Monoclinic Ta2WPtSi3Ge from first principles

This crystal was modelled from Ti2WPtSi4 (Pm; itself made from TiSi by substitution) by replacing Ti by Ta, then replacing 25% of the Si by Ge in an ordered pattern.

How was it computed?
We optimised the atoms and lattice with plane-wave PBE in GPAW, keeping the symmetry. For comparison we relaxed it with the machine-learned potential PET-OMat-S.

Computing times, on virtual CPUs of a shared server
Method | k-points | One run
PBE (GPAW) | 8×9×6 | 3.2 min on 4 CPUs
PET-OMat-S | n/a | under 1 s on 1 CPU
One run is the wall time to compute the 8-atom cell from scratch, at fixed geometry with those k-points, plus any analysis of its bands, orbitals and charges, which differs between methods.

The density of states is a broadened average over interpolated bands, and can be 20% or more from the value at the Fermi level itself.

Where are the atoms?
data_Ta2WPtSi3Ge
_symmetry_space_group_name_H-M 'Pm'
_symmetry_Int_Tables_number 6
_cell_length_a 4.808
_cell_length_b 4.179
_cell_length_c 6.269
_cell_angle_alpha 90
_cell_angle_beta 99.05
_cell_angle_gamma 90
loop_
_atom_site_label
_atom_site_fract_x
_atom_site_fract_y
_atom_site_fract_z
Ge1 0.7562 0.5 0.5226
Si1 0.2428 0 0.4654
Si2 0.3378 0 0.9601
Si3 0.6673 0.5 0.0477
Ta1 0.8194 0 0.7971
Ta2 0.1867 0.5 0.1954
W1 0.6985 0 0.2901
Pt1 0.2914 0.5 0.7216

What does the calculation predict?
Property | PBE | PET-OMat-S
Formation energy (eV/atom) | −0.144 | −0.170
Volume per atom (Å³) | 15.55 | 15.48
Bulk modulus (GPa) | n/a | 190
Density of states within 0.4 eV of E_F (states/eV per atom) | 0.58 | n/a

It has no band gap in PBE.

What is known of its stability?
At 0 K, PET-OMat-S finds it unstable, with imaginary vibration in a supercell of 64 atoms (down to 31i cm⁻¹).